Relaxed structures from a DFT study of Si on O's site in YOF (R-3m)

They can include metastable forms and reference structures, such as a clean host or a free molecule. Learned potentials proposed many of the starting structures, and made any amorphous part.

A periodic cell (F22O21SiY22, charge -2), relaxed in r2SCAN:
66
Lattice="7.5924 -6.5752 0 -7.5924 -2.1917 6.2998 -1.8981 -7.6711 -6.2998" pbc="T T T"
F 0.072 -9.596 -5.909
Y 1.85 -9.825 -4.556
Si -1.887 -7.623 -4.604
Y 3.455 -13.074 -4.518
Y -1.794 -10.153 -4.526
O 3.753 -10.909 -4.064
O 0.067 -11.131 -3.857
O -5.673 -9.902 -2.325
O -1.866 -9.899 -2.28
O 5.63 -9.852 -2.313
O 1.852 -9.839 -2.318
O -0.041 -13.219 -2.161
O -3.921 -6.538 -2.242
O 0.083 -6.487 -2.229
Y -1.895 -7.647 -1.9
Y 3.762 -10.955 -1.766
Y -3.774 -10.927 -1.777
Y -0.007 -10.971 -1.663
Y -5.709 -7.706 -1.668
Y 1.901 -7.66 -1.725
Y 5.692 -7.668 -1.681
Y -0.008 -4.341 -1.681
F -5.44 -12.062 -0.697
F -2.015 -11.916 -0.711
F 3.664 -8.911 -0.739
F -3.784 -8.77 -0.698
F -0.016 -8.738 -0.682
F -1.931 -5.469 -0.72
F 1.937 -5.477 -0.682
F 1.864 -11.956 -0.633
F -0.295 -2.326 -0.587
F -7.246 -8.989 -0.507
F -1.183 -13.755 0.423
F 4.968 -7.347 0.411
F -0.026 -10.917 0.707
F -1.906 -7.656 0.727
F 1.879 -7.676 0.669
F -5.545 -7.507 0.689
F 0.02 -4.558 0.68
F -3.79 -4.409 0.71
F 3.636 -4.341 0.674
F -3.76 -10.879 0.757
Y -1.897 -12.038 1.744
Y 3.796 -8.755 1.728
Y -1.919 -5.521 1.728
Y -3.728 -8.757 1.756
Y -0.008 -8.761 1.758
Y -7.343 -8.475 1.808
Y 1.844 -5.56 1.814
Y -5.648 -5.381 1.791
O -1.916 -3.311 2.216
O -5.63 -9.825 2.276
O -1.865 -9.835 2.328
O 1.887 -9.816 2.303
O -3.799 -6.552 2.349
O -0.015 -6.622 2.339
O 3.625 -6.621 2.426
O -7.5 -6.36 2.439
O -1.854 -5.455 3.934
O -3.766 -8.746 4.03
O 0.014 -8.771 4.072
O -5.652 -5.407 4.089
Y -3.783 -6.528 4.599
Y -5.674 -3.253 4.63
Y -0.035 -6.571 4.654
F -1.914 -7.37 5.686

A periodic cell (F22O21SiY22), relaxed in r2SCAN:
66
Lattice="7.5924 -6.5752 0 -7.5924 -2.1917 6.2998 -1.8981 -7.6711 -6.2998" pbc="T T T"
F -0.088 -8.682 -5.52
Y 3.212 -13.094 -4.916
Y 1.823 -9.774 -4.561
Y -1.935 -9.768 -4.512
O 3.634 -10.934 -4.128
O -0.091 -10.936 -3.995
O 1.963 -7.636 -3.975
Si -2.265 -6.739 -3.628
O -3.744 -6.747 -2.574
O -5.652 -9.856 -2.351
O -0.017 -13.144 -2.283
O 1.9 -9.893 -2.298
O 5.697 -9.915 -2.296
O -1.866 -9.802 -2.27
O 0.211 -6.656 -2.061
Y 3.829 -11.044 -1.871
Y -5.711 -7.712 -1.774
Y 5.736 -7.749 -1.757
Y 0.01 -10.992 -1.728
Y -3.782 -10.91 -1.72
Y 2.027 -7.717 -1.677
Y 0 -4.461 -1.724
Y -1.662 -7.789 -1.384
F 2.049 -12.138 -0.792
F -5.708 -11.908 -0.685
F -1.95 -11.938 -0.74
F -7.439 -8.86 -0.74
F 3.843 -8.859 -0.709
F 0.062 -8.922 -0.551
F -3.762 -8.697 -0.643
F -2.016 -5.577 -0.629
F 2.002 -5.516 -0.635
F -0.02 -2.193 -0.632
F -1.381 -13.982 0.396
F 5.563 -7.601 0.643
F -0.064 -4.43 0.641
F 3.542 -4.139 0.556
F 0.068 -11.105 0.666
F -3.797 -10.918 0.685
F -5.665 -7.655 0.672
F 1.873 -7.749 0.674
F -3.805 -4.374 0.72
F -1.856 -7.703 0.871
Y -1.88 -12.222 1.732
Y 3.767 -8.806 1.718
Y -5.665 -5.477 1.735
Y 1.731 -5.447 1.723
Y -3.737 -8.813 1.763
Y 0.024 -8.825 1.807
Y -7.441 -8.67 1.768
Y -1.926 -5.438 1.756
O -1.844 -9.963 2.29
O 1.898 -9.883 2.339
O -3.796 -6.587 2.285
O -0.034 -6.586 2.297
O 3.559 -6.604 2.259
O -1.868 -3.243 2.276
O -7.453 -6.555 2.376
O -3.704 -8.774 4.03
O -5.684 -5.471 4.05
O -1.923 -5.421 3.995
O 0 -8.765 4.052
Y -3.821 -6.541 4.499
Y -0.004 -6.548 4.551
Y -5.681 -3.288 4.596
F -1.904 -7.539 5.559

A periodic cell (F22O21SiY22, charge +2), relaxed in r2SCAN:
66
Lattice="7.5924 -6.5752 0 -7.5924 -2.1917 6.2998 -1.8981 -7.6711 -6.2998" pbc="T T T"
F -0.16 -8.674 -5.506
Y 3.599 -13.083 -4.862
Y -1.893 -9.989 -4.61
Y 1.848 -9.823 -4.55
O 3.629 -11.01 -4.07
O 0.009 -10.987 -4.009
O 1.847 -7.609 -3.966
Si -1.933 -6.163 -3.159
O -1.873 -9.851 -2.352
O -0.424 -6.709 -2.362
O 0.03 -13.189 -2.323
O -5.661 -9.855 -2.322
O 1.926 -9.84 -2.279
O 5.679 -9.72 -2.259
O -3.426 -6.731 -2.323
Y 3.891 -10.948 -1.753
Y -5.652 -7.694 -1.805
Y -0.098 -4.37 -1.776
Y -3.821 -11.009 -1.73
Y 0.07 -11.031 -1.746
Y 1.937 -7.717 -1.698
Y 5.724 -7.632 -1.743
Y -1.881 -8.033 -1.268
F 2.029 -12.119 -0.855
F -1.89 -11.961 -0.752
F -7.494 -8.773 -0.761
F 1.703 -5.574 -0.836
F 0.016 -2.216 -0.686
F -5.763 -11.989 -0.642
F -3.825 -8.865 -0.602
F 0.077 -8.808 -0.586
F 3.826 -8.721 -0.649
F -1.897 -5.483 -0.524
F -1.873 -14.153 0.458
F 3.64 -4.412 0.543
F 0.07 -11.023 0.649
F -5.619 -7.642 0.592
F 1.937 -7.656 0.705
F -3.82 -4.353 0.672
F 0.025 -4.367 0.693
F -3.81 -10.995 0.753
F 5.848 -7.594 0.763
F -1.901 -7.733 0.868
Y -7.419 -8.688 1.474
Y 3.815 -8.78 1.728
Y -5.66 -5.454 1.711
Y 1.856 -5.503 1.706
Y -1.908 -12.151 1.767
Y -3.786 -8.82 1.818
Y 0.045 -8.806 1.81
Y -1.929 -5.481 1.762
O -7.483 -6.602 2.245
O -1.86 -9.895 2.287
O 1.932 -9.853 2.309
O -3.813 -6.6 2.277
O -0.016 -6.572 2.262
O 3.828 -6.528 2.265
O -1.888 -3.306 2.289
O -3.814 -8.788 4.035
O 0.031 -8.744 4.039
O -5.726 -5.466 3.985
O -1.951 -5.479 4.03
Y -3.877 -6.567 4.508
Y -0.006 -6.54 4.504
Y -5.688 -3.302 4.549
F -1.947 -7.649 5.535

A periodic cell (F22O21SiY22, charge +4), relaxed in r2SCAN:
66
Lattice="7.5924 -6.5752 0 -7.5924 -2.1917 6.2998 -1.8981 -7.6711 -6.2998" pbc="T T T"
F -0.088 -8.731 -5.574
Y 3.547 -13.009 -4.887
Y 1.817 -9.815 -4.546
O 3.699 -11.005 -4.052
O -0.073 -10.975 -3.936
O 1.808 -7.607 -3.921
Si -1.988 -7.454 -3.426
O -1.914 -8.999 -2.754
O -0.67 -6.721 -2.625
O -3.329 -6.805 -2.548
O 5.69 -9.933 -2.363
O 0.035 -13.177 -2.255
O 1.949 -9.884 -2.289
O -5.674 -9.843 -2.309
O 3.801 -6.637 -2.232
Y 3.865 -10.967 -1.79
Y -5.66 -7.715 -1.814
Y -0.029 -4.393 -1.838
Y -3.914 -10.987 -1.67
Y 0.169 -11.049 -1.713
Y 1.998 -7.777 -1.665
Y 5.721 -7.718 -1.747
F 2.115 -12.157 -0.868
F -1.877 -11.537 -0.875
Y -1.868 -7.692 -0.92
F 1.612 -5.679 -0.905
F -7.529 -8.771 -0.768
F -0.025 -2.277 -0.759
F -5.738 -12.007 -0.659
F 3.842 -8.836 -0.707
F -3.707 -8.823 -0.58
F 0.007 -8.76 -0.602
F -1.925 -5.531 -0.534
F -1.883 -14.056 0.517
F 0.132 -11.012 0.64
F -5.583 -7.665 0.595
F 0.006 -4.447 0.645
F 3.566 -4.384 0.559
F 1.958 -7.696 0.706
F 5.732 -7.671 0.687
F -3.756 -4.369 0.721
F -3.861 -10.978 0.76
F -1.881 -7.708 1.17
Y -7.418 -8.622 1.461
Y -0.003 -2.372 1.517
Y -1.9 -12.05 1.685
Y 3.845 -8.775 1.729
Y -5.63 -5.456 1.733
Y 1.843 -5.511 1.754
Y -3.817 -8.833 1.871
Y 0.092 -8.834 1.852
Y -1.911 -5.444 1.878
O -7.53 -6.592 2.239
O -1.857 -9.936 2.303
O 1.968 -9.873 2.332
O -3.816 -6.596 2.325
O 0.021 -6.58 2.319
O 3.815 -6.508 2.271
O -1.813 -3.284 2.385
O -5.722 -5.498 4.007
O 0.021 -8.792 4.054
O -1.924 -5.468 4.103
Y -3.858 -6.592 4.53
Y 0.006 -6.603 4.532
Y -5.681 -3.317 4.567
F -1.928 -7.679 5.522

A periodic cell (F22O21SiY22, charge -1, atomic moments summing to 0.6 μB), relaxed in r2SCAN:
66
Lattice="7.5924 -6.5752 0 -7.5924 -2.1917 6.2998 -1.8981 -7.6711 -6.2998" pbc="T T T"
Y 3.542 -12.86 -4.499
Y 1.828 -9.767 -4.531
Si -1.908 -7.717 -4.491
O -0.016 -11.006 -4.058
O 3.733 -10.754 -3.915
O 2.043 -7.619 -3.902
O -0.012 -13.122 -2.319
O -1.945 -9.891 -2.33
O 5.727 -9.85 -2.252
O -5.709 -9.81 -2.266
O 1.797 -9.836 -2.293
O -3.908 -6.476 -2.264
O 0.073 -6.509 -2.265
Y -0.043 -10.925 -1.751
Y -1.918 -7.624 -1.795
Y 0.015 -4.363 -1.75
Y -3.815 -10.975 -1.676
Y 3.765 -10.894 -1.684
Y 1.895 -7.659 -1.688
Y 5.722 -7.67 -1.674
Y -5.711 -7.643 -1.738
F 1.839 -11.993 -0.661
F -1.879 -11.927 -0.711
F -3.748 -8.751 -0.717
F 3.606 -8.801 -0.714
F -0.06 -8.727 -0.693
F -1.957 -5.519 -0.717
F 1.944 -5.478 -0.66
F -7.606 -8.523 -0.61
F 0.262 -2.308 -0.599
F 5.57 -5.627 -0.544
F -6.972 -10.65 0.427
F -1.981 -1.865 0.431
F -2.209 -13.944 0.555
F -5.532 -7.609 0.63
F -0.073 -4.592 0.626
F -3.807 -10.92 0.684
F 0.005 -10.903 0.693
F -1.884 -7.688 0.717
F 1.856 -7.682 0.706
F -3.794 -4.406 0.688
F 3.71 -4.259 0.66
Y 1.864 -5.529 1.734
Y -5.659 -5.426 1.725
Y -0.137 -2.594 1.743
Y -1.9 -12.029 1.753
Y -3.706 -8.781 1.76
Y 0.017 -8.783 1.756
Y 3.809 -8.783 1.763
Y -7.264 -8.625 1.762
Y -1.928 -5.596 1.783
O 3.756 -6.578 2.24
O -1.858 -9.862 2.32
O 1.917 -9.851 2.299
O -3.801 -6.605 2.315
O 0.005 -6.621 2.328
O -7.558 -6.489 2.258
O -2.033 -3.483 2.427
O -3.736 -8.785 4.035
O -5.663 -5.495 3.972
O 0.029 -8.79 4.067
O -1.858 -5.601 4.057
Y -3.782 -6.608 4.58
Y 0.022 -6.586 4.625
Y -5.658 -3.309 4.596
F -3.707 -4.468 5.491

A periodic cell (F22O21SiY22, charge +1, atomic moments summing to 0.8 μB), relaxed in r2SCAN:
66
Lattice="7.5924 -6.5752 0 -7.5924 -2.1917 6.2998 -1.8981 -7.6711 -6.2998" pbc="T T T"
F -0.167 -8.675 -5.461
Y 3.444 -13.109 -4.868
Y -1.905 -9.963 -4.595
Y 1.853 -9.823 -4.574
O 3.66 -10.953 -4.117
O -0.014 -10.994 -4.012
Si -2.189 -6.24 -3.219
O -3.769 -6.626 -2.472
O -1.861 -9.816 -2.353
O 0.008 -13.184 -2.306
O -5.665 -9.855 -2.318
O 1.924 -9.86 -2.292
O 5.689 -9.79 -2.262
O 0.109 -6.723 -2.278
Y 3.836 -10.936 -1.755
Y -5.698 -7.696 -1.783
Y 5.733 -7.672 -1.75
Y -0.08 -4.481 -1.789
Y -3.796 -10.954 -1.725
Y 0.046 -11.017 -1.747
Y 1.976 -7.696 -1.719
Y -1.733 -7.893 -1.378
F 1.972 -12.098 -0.773
F -1.885 -11.971 -0.765
F -7.49 -8.817 -0.7
F -3.756 -8.744 -0.67
F 1.857 -5.514 -0.704
F 0.012 -2.201 -0.669
F -5.765 -11.959 -0.645
F 0.076 -8.887 -0.589
F 3.869 -8.734 -0.637
F -1.932 -5.57 -0.519
F -1.778 -14.163 0.478
F -5.64 -7.662 0.635
F 3.64 -4.321 0.564
F -3.76 -10.954 0.662
F 0.04 -11.039 0.68
F 1.879 -7.707 0.68
F -3.82 -4.356 0.669
F -0.023 -4.376 0.677
F -1.857 -7.733 0.832
F 5.813 -7.582 0.773
Y -7.418 -8.711 1.649
Y -1.897 -12.159 1.748
Y 3.788 -8.798 1.732
Y -5.677 -5.47 1.719
Y 1.801 -5.504 1.697
Y -3.748 -8.808 1.759
Y 0.035 -8.814 1.799
Y -1.928 -5.476 1.773
O 3.698 -6.584 2.225
O -5.636 -9.855 2.256
O -1.856 -9.916 2.297
O 1.921 -9.87 2.325
O -7.496 -6.585 2.268
O -3.802 -6.585 2.269
O -0.031 -6.578 2.281
O -1.894 -3.296 2.288
O -3.77 -8.768 4.003
O 0.025 -8.75 4.036
O -5.722 -5.483 3.998
O -1.944 -5.455 4.043
Y -3.865 -6.562 4.502
Y -0.005 -6.546 4.538
Y -5.698 -3.305 4.573
F -1.94 -7.647 5.541

A periodic cell (F22O21SiY22, charge +3, atomic moments summing to 0.6 μB), relaxed in r2SCAN:
66
Lattice="7.5924 -6.5752 0 -7.5924 -2.1917 6.2998 -1.8981 -7.6711 -6.2998" pbc="T T T"
F -0.233 -8.63 -5.449
Y 3.577 -13.049 -4.881
Y -1.892 -10.025 -4.604
Y 1.85 -9.813 -4.545
O 0.021 -10.988 -4.006
O 3.663 -11.004 -4.026
O 1.839 -7.597 -3.963
Si -1.942 -6.16 -3.157
O -1.878 -9.822 -2.357
O -3.366 -6.777 -2.403
O -0.5 -6.751 -2.436
O 0.021 -13.182 -2.318
O -5.659 -9.846 -2.326
O 1.928 -9.824 -2.265
O 5.682 -9.79 -2.284
Y -5.667 -7.692 -1.812
Y 5.737 -7.646 -1.753
Y -3.825 -10.996 -1.731
Y 0.057 -11.023 -1.749
Y 3.833 -10.879 -1.705
Y 1.948 -7.707 -1.693
Y -0.035 -4.307 -1.736
Y -1.889 -8.029 -1.216
F 2.053 -12.126 -0.885
F 1.683 -5.582 -0.86
F -7.484 -8.771 -0.769
F -1.895 -11.94 -0.75
F 0.004 -2.22 -0.689
F -5.778 -11.958 -0.618
F -3.844 -8.841 -0.593
F 0.079 -8.791 -0.582
F 3.865 -8.723 -0.649
F -1.905 -5.517 -0.557
F -1.874 -14.153 0.44
F 3.64 -4.393 0.539
F 0.079 -11.031 0.647
F -5.633 -7.609 0.598
F 1.955 -7.655 0.696
F -3.828 -4.355 0.669
F 0.025 -4.378 0.683
F -3.812 -10.988 0.758
F 5.923 -7.548 0.827
F -1.905 -7.738 0.91
Y -7.407 -8.656 1.457
Y -1.904 -12.102 1.721
Y 3.825 -8.769 1.738
Y 1.858 -5.507 1.716
Y -5.666 -5.448 1.725
Y -3.794 -8.814 1.826
Y 0.061 -8.798 1.813
Y -1.936 -5.484 1.762
O -1.854 -9.905 2.294
O 1.942 -9.848 2.315
O -7.521 -6.604 2.291
O -3.825 -6.594 2.283
O -0.014 -6.569 2.256
O 3.829 -6.512 2.263
O -1.893 -3.315 2.284
O -3.803 -8.797 4.038
O 0.031 -8.746 4.039
O -5.721 -5.452 3.998
O -1.957 -5.471 4.033
Y -3.863 -6.566 4.505
Y -0.014 -6.537 4.496
Y -5.679 -3.281 4.552
F -1.954 -7.663 5.522

A periodic cell (F22O21SiY22, charge +6), relaxed in r2SCAN:
66
Lattice="7.5924 -6.5752 0 -7.5924 -2.1917 6.2998 -1.8981 -7.6711 -6.2998" pbc="T T T"
F -0.054 -8.876 -5.697
Y 3.678 -13.052 -4.758
Y 1.816 -9.869 -4.579
Y -1.92 -9.98 -4.516
F -1.838 -7.809 -4.155
O 3.687 -10.818 -4.091
O -0.002 -10.956 -3.949
O 1.904 -7.674 -3.927
O 2.044 -14.12 -3.825
Si -1.685 -5.393 -3.205
O -0.344 -6.179 -2.661
O 5.947 -10.431 -2.645
O -3.001 -6.194 -2.642
O -0.016 -13.125 -2.262
O -5.71 -9.849 -2.262
O -1.923 -9.803 -2.215
O 1.863 -9.846 -2.225
Y -3.853 -10.995 -1.768
Y -0.009 -10.964 -1.728
Y 3.689 -10.837 -1.713
Y -5.852 -7.724 -1.661
Y 2.082 -7.7 -1.676
Y -1.863 -7.779 -1.443
Y 0.18 -4.293 -1.349
F 4.034 -8.787 -0.947
F 2.129 -12.174 -0.819
F -5.741 -12.078 -0.717
F -1.967 -12.101 -0.73
F -7.674 -8.778 -0.73
F 0.097 -8.563 -0.698
F -3.892 -8.3 -0.678
F 1.81 -5.59 -0.722
F -0.155 -2.209 -0.689
F -1.718 -5.527 -0.529
F -3.869 -10.7 0.549
F 3.73 -4.442 0.605
F -3.747 -4.272 0.606
F 0.025 -11.144 0.726
F 2.147 -7.651 0.676
F 5.662 -7.566 0.703
F -1.868 -7.788 0.783
F 0.103 -4.365 0.836
F -5.98 -7.507 0.861
O -1.564 -14.096 1.479
Y -2.14 -11.817 1.458
Y -7.444 -9.041 1.454
Y -5.506 -5.341 1.603
Y 0.058 -8.77 1.747
Y -1.862 -5.484 1.749
Y -3.793 -8.686 1.798
Y 3.871 -8.698 1.786
Y 1.957 -5.498 1.793
O 1.967 -9.828 2.247
O 0.059 -6.598 2.25
O -3.78 -6.511 2.233
O -1.891 -3.287 2.296
O -1.919 -9.885 2.379
O -5.817 -5.532 3.856
O 0.051 -8.758 3.967
O -3.744 -8.659 4.042
O -1.909 -5.479 3.979
Y -3.806 -6.498 4.51
Y 0.001 -6.543 4.456
Y -5.696 -3.312 4.477
Y -1.829 -9.66 4.598
F -1.728 -7.56 5.632

A periodic cell (F22O21SiY22, charge +5, atomic moments summing to 0.5 μB), relaxed in r2SCAN:
66
Lattice="7.5924 -6.5752 0 -7.5924 -2.1917 6.2998 -1.8981 -7.6711 -6.2998" pbc="T T T"
F -0.036 -8.77 -5.679
Y 3.655 -13.047 -4.766
Y -1.898 -9.979 -4.552
Y 1.824 -9.821 -4.579
O 3.654 -10.817 -4.083
F -1.828 -7.843 -4.102
O 0.014 -10.954 -4.002
O 2.015 -14.144 -3.87
O 1.901 -7.638 -3.892
Si -1.779 -5.441 -3.162
O 5.822 -10.486 -2.572
O -3.103 -6.246 -2.604
O -0.443 -6.238 -2.617
O -0.007 -13.128 -2.311
O -5.71 -9.849 -2.274
O -1.879 -9.852 -2.235
O 1.847 -9.831 -2.221
Y -3.825 -10.96 -1.752
Y 0.001 -10.98 -1.752
Y 3.649 -10.851 -1.675
Y -5.818 -7.717 -1.699
Y 2.091 -7.695 -1.665
Y -1.85 -7.813 -1.464
Y 0.2 -4.281 -1.48
F 4.026 -8.784 -0.925
F 2.058 -12.17 -0.797
F -3.848 -8.457 -0.803
F 1.776 -5.609 -0.754
F -1.936 -12.141 -0.693
F -5.671 -12.033 -0.66
F -7.67 -8.695 -0.71
F 0.113 -8.493 -0.701
F -0.139 -2.205 -0.724
F -1.762 -5.575 -0.517
F 0.018 -10.945 0.613
F -3.792 -10.708 0.587
F 3.717 -4.455 0.579
F -3.78 -4.279 0.619
F -5.729 -7.657 0.711
F 2.137 -7.664 0.685
F 5.675 -7.565 0.695
F -1.897 -7.835 0.773
F 0.088 -4.352 0.753
O -1.719 -14.189 1.513
Y -2.053 -11.859 1.508
Y -7.408 -8.886 1.495
Y 0.06 -8.775 1.745
Y -1.888 -5.463 1.728
Y 1.936 -5.492 1.748
Y -5.603 -5.398 1.697
Y -3.779 -8.698 1.814
Y 3.857 -8.731 1.78
O 0.034 -6.582 2.223
O 1.944 -9.847 2.275
O -3.791 -6.515 2.252
O -1.88 -3.27 2.289
O -1.888 -9.911 2.419
O 0.058 -8.725 3.98
O -5.689 -5.454 3.988
O -1.891 -5.442 3.971
O -3.72 -8.652 4.06
Y 0.007 -6.523 4.432
Y -3.76 -6.474 4.528
Y -5.68 -3.271 4.52
Y -1.817 -9.653 4.612
F -1.727 -7.536 5.623

A periodic cell (F22O21SiY22, charge -4), relaxed in r2SCAN:
66
Lattice="7.5924 -6.5752 0 -7.5924 -2.1917 6.2998 -1.8981 -7.6711 -6.2998" pbc="T T T"
F 0.071 -9.62 -5.915
Y 1.847 -9.865 -4.57
Si -1.819 -7.581 -4.622
Y 3.475 -13.096 -4.536
Y -1.798 -10.123 -4.536
O 3.747 -10.929 -4.081
O 1.941 -7.745 -4.082
O 0.043 -11.138 -3.858
O -1.862 -9.908 -2.286
O 5.593 -9.855 -2.303
O 1.849 -9.847 -2.327
O -3.938 -6.522 -2.253
O -0.041 -13.231 -2.167
O -0.041 -6.556 -2.13
Y -1.937 -7.658 -1.913
Y -3.78 -10.933 -1.782
Y 3.749 -10.941 -1.759
Y 1.897 -7.569 -1.794
Y 0.004 -10.959 -1.659
Y -5.708 -7.708 -1.683
Y 5.727 -7.711 -1.689
Y 0.091 -4.389 -1.724
F -5.416 -12.081 -0.686
F -2.016 -11.911 -0.717
F 3.625 -8.907 -0.718
F -3.8 -8.772 -0.729
F -0.001 -8.77 -0.669
F -1.962 -5.441 -0.69
F 1.848 -11.959 -0.639
F 1.932 -5.505 -0.603
F -0.281 -2.361 -0.594
F -7.187 -8.984 -0.464
F -1.152 -13.744 0.406
F 5.013 -7.386 0.419
F -5.503 -7.484 0.624
F -0.05 -10.911 0.685
F -3.751 -10.849 0.736
F -1.911 -7.672 0.706
F 1.871 -7.682 0.675
F 0.047 -4.543 0.676
F -3.826 -4.398 0.715
F 3.624 -4.371 0.677
Y -1.927 -12.019 1.741
Y -0.02 -8.782 1.736
Y 3.765 -8.779 1.709
Y -1.872 -5.5 1.705
Y -3.818 -8.699 1.827
Y 1.844 -5.567 1.819
Y -7.235 -8.402 1.9
Y -5.636 -5.483 1.877
O -1.926 -3.293 2.195
O -1.869 -9.826 2.331
O 1.864 -9.829 2.312
O -0.008 -6.634 2.33
O -3.672 -6.49 2.312
O 3.625 -6.632 2.409
O -7.606 -6.254 2.426
O -1.824 -5.432 3.926
O -3.781 -2.24 3.963
O -3.665 -8.8 4.088
O 0.006 -8.747 4.08
O -5.636 -5.309 4.15
Y -3.866 -6.594 4.54
Y -5.685 -3.21 4.642
Y -0.055 -6.556 4.663
F -1.936 -7.32 5.704

A periodic cell (F22O21SiY22, charge -3, atomic moments summing to 0.6 μB), relaxed in r2SCAN:
66
Lattice="7.5924 -6.5752 0 -7.5924 -2.1917 6.2998 -1.8981 -7.6711 -6.2998" pbc="T T T"
F 0.071 -9.617 -5.916
Y 1.848 -9.851 -4.565
Si -1.842 -7.603 -4.618
Y 3.469 -13.089 -4.528
Y -1.795 -10.132 -4.533
O 3.747 -10.921 -4.072
O 1.955 -7.711 -4.053
O 0.054 -11.136 -3.858
O -5.675 -9.909 -2.33
O -1.863 -9.9 -2.287
O 5.607 -9.851 -2.304
O 1.848 -9.844 -2.32
O -0.04 -13.225 -2.166
O -3.93 -6.531 -2.249
O 0.006 -6.527 -2.17
Y -1.917 -7.65 -1.907
Y -3.774 -10.932 -1.779
Y 3.754 -10.949 -1.76
Y 1.896 -7.617 -1.762
Y -0.004 -10.967 -1.66
Y -5.709 -7.709 -1.676
Y 5.709 -7.687 -1.684
Y 0.033 -4.362 -1.7
F -5.428 -12.077 -0.695
F -2.013 -11.909 -0.712
F 3.638 -8.907 -0.727
F -3.791 -8.773 -0.715
F -0.008 -8.755 -0.673
F -1.946 -5.449 -0.702
F 1.854 -11.957 -0.634
F 1.932 -5.491 -0.649
F -0.29 -2.345 -0.591
F -7.218 -8.983 -0.485
F -1.16 -13.745 0.417
F 4.989 -7.367 0.415
F -5.516 -7.492 0.642
F -3.759 -10.863 0.743
F -0.035 -10.913 0.698
F -1.912 -7.664 0.72
F 1.874 -7.677 0.669
F 0.037 -4.547 0.679
F -3.81 -4.403 0.712
F 3.631 -4.364 0.672
Y -1.918 -12.027 1.741
Y -0.015 -8.772 1.744
Y 3.78 -8.77 1.717
Y -1.89 -5.508 1.716
Y -3.779 -8.725 1.792
Y 1.844 -5.564 1.815
Y -5.643 -5.437 1.837
Y -7.263 -8.422 1.87
O -1.919 -3.3 2.206
O -1.872 -9.827 2.329
O 1.875 -9.826 2.308
O -0.01 -6.63 2.336
O -3.724 -6.512 2.33
O 3.625 -6.629 2.417
O -7.572 -6.288 2.437
O -1.837 -5.446 3.933
O -3.713 -8.775 4.058
O 0.01 -8.76 4.074
O -5.646 -5.357 4.119
Y -3.822 -6.559 4.567
Y -5.679 -3.231 4.638
Y -0.04 -6.566 4.663
F -1.926 -7.349 5.691

A periodic cell (F22O21SiY22, charge +3, atomic moments summing to 0.6 μB), relaxed in r2SCAN:
66
Lattice="7.5924 -6.5752 0 -7.5924 -2.1917 6.2998 -1.8981 -7.6711 -6.2998" pbc="T T T"
F -0.106 -8.631 -5.58
Y 3.512 -12.988 -5.005
Y -1.869 -9.906 -4.593
Y 1.86 -9.778 -4.595
O 3.708 -10.992 -4.124
O 0.024 -10.937 -4.049
O 1.871 -7.575 -3.979
Si -1.998 -6.953 -3.481
O -0.574 -6.694 -2.608
O -3.368 -6.721 -2.485
O 0.043 -13.154 -2.366
O 5.699 -9.928 -2.378
O -5.62 -9.828 -2.367
O 1.964 -9.857 -2.329
O -1.829 -9.838 -2.273
Y -5.636 -7.678 -1.876
Y -3.781 -10.97 -1.758
Y 0.079 -11.007 -1.788
Y 3.855 -10.962 -1.809
Y 5.781 -7.709 -1.795
Y -0.012 -4.351 -1.81
Y 2.047 -7.746 -1.715
Y -1.835 -7.975 -1.159
F 1.643 -5.649 -0.95
F 2.085 -12.135 -0.904
F -1.868 -11.98 -0.754
F -7.449 -8.737 -0.832
F -5.711 -11.976 -0.688
F 3.887 -8.786 -0.746
F 0.012 -2.234 -0.743
F -3.801 -8.779 -0.627
F 0.148 -8.702 -0.619
F -1.849 -5.603 -0.605
F -1.823 -14.172 0.425
F 3.577 -4.378 0.447
F 0.125 -10.971 0.585
F -5.578 -7.596 0.561
F -3.756 -4.352 0.618
F 0.04 -4.351 0.644
F -3.797 -10.936 0.702
F 2.026 -7.646 0.664
F 5.806 -7.567 0.658
F -1.859 -7.74 0.959
Y -7.342 -8.595 1.395
Y -1.879 -12.092 1.638
Y 3.868 -8.754 1.689
Y 1.851 -5.472 1.675
Y -5.627 -5.428 1.673
Y -1.881 -5.434 1.72
Y -3.755 -8.806 1.803
Y 0.11 -8.802 1.795
O -7.513 -6.572 2.217
O -3.787 -6.573 2.23
O 0.026 -6.569 2.223
O 3.836 -6.48 2.212
O -1.814 -9.936 2.263
O 1.992 -9.846 2.275
O -1.834 -3.26 2.261
O -3.739 -8.796 4.007
O 0.063 -8.761 4.008
O -5.697 -5.462 3.951
O -1.909 -5.443 3.974
Y -3.816 -6.541 4.427
Y 0.02 -6.536 4.46
Y -5.639 -3.287 4.522
F -1.918 -7.631 5.429
